Relaxed structures: Li3As

In Li3As, one Li atom in 24 (2-fold site) was replaced by Mg or Hg. All runs used one cell of 32 atoms, in which the atoms and the lattice relaxed.

Li3As (P6/mmm), relaxed in PBE (GPAW):
{"group": "P6/mmm", "cell": {"a": 4.534, "c": 4.93}, "sites": [["As", "1a", 0, 0, 0], ["Li", "1b", 0, 0, 0.5], ["Li", "2c", "1/3", "2/3", 0]]}

Hg substituting for Li (2-fold site) in Li3As (P6/mmm), 1 in 24, relaxed in PBE (GPAW):
32
Lattice="9.0697 -0.0072 0.0125 -4.5411 7.8617 0 0.0136 0.0078 9.8523" pbc="T T T"
As -2.257 3.915 0.02
Li 2.264 6.519 0.017
As 0.01 7.834 0.043
Li 0.009 2.614 0.095
Li 4.546 2.594 0.052
Li 6.795 1.301 0.158
Li -2.245 6.521 0.298
Li 2.318 3.899 2.441
Li 4.715 0.036 2.505
Hg 8.389 0.576 2.492
Li 6.888 3.645 2.495
Li 6.807 1.301 4.825
Li 0.017 2.614 4.873
As -2.242 3.914 4.945
As 2.291 3.903 4.91
Li 0.025 5.216 4.928
Li 4.559 5.196 4.94
Li -2.225 6.52 4.897
Li 2.307 1.294 5.019
Li 4.564 2.594 4.997
Li 2.276 6.522 5.016
As -4.495 7.823 5.032
As 0.026 7.836 4.97
Li 8.601 0.432 7.418
Li 2.27 3.935 7.368
Li -2.255 3.975 7.409
Li -0.034 7.824 7.432
Li 2.309 1.293 9.668
Li 4.566 5.206 9.685
As 2.291 3.91 9.823
Li 0.017 5.226 9.772
As -4.49 7.83 9.778
